Relaxed structures: Cu

Biaxial strain was applied to pure Cu in the (001) plane. Positive strain is tensile. The atoms and the rest of the lattice relaxed, so that the only stress is the imposed one.

Cu (Fm-3m), -1% biaxial strain in the (001) plane, relaxed in PBEsol (Quantum ESPRESSO) (doubtful):
{"group": "I4/mmm", "cell": {"a": 2.49, "c": 3.615}, "sites": [["Cu", "2a", 0, 0, 0]]}

Cu (Fm-3m), +1% biaxial strain in the (001) plane, relaxed in PBEsol (Quantum ESPRESSO) (doubtful):
{"group": "I4/mmm", "cell": {"a": 2.541, "c": 3.517}, "sites": [["Cu", "2a", 0, 0, 0]]}

Cu (Fm-3m), +2% biaxial strain in the (001) plane, relaxed in PBEsol (Quantum ESPRESSO) (doubtful):
{"group": "I4/mmm", "cell": {"a": 2.566, "c": 3.462}, "sites": [["Cu", "2a", 0, 0, 0]]}

Cu (Fm-3m), +2% biaxial strain in the (001) plane, other dimensions held, relaxed in PBEsol (Quantum ESPRESSO) (doubtful):
{"group": "I4/mmm", "cell": {"a": 2.566, "c": 3.558}, "sites": [["Cu", "2a", 0, 0, 0]]}
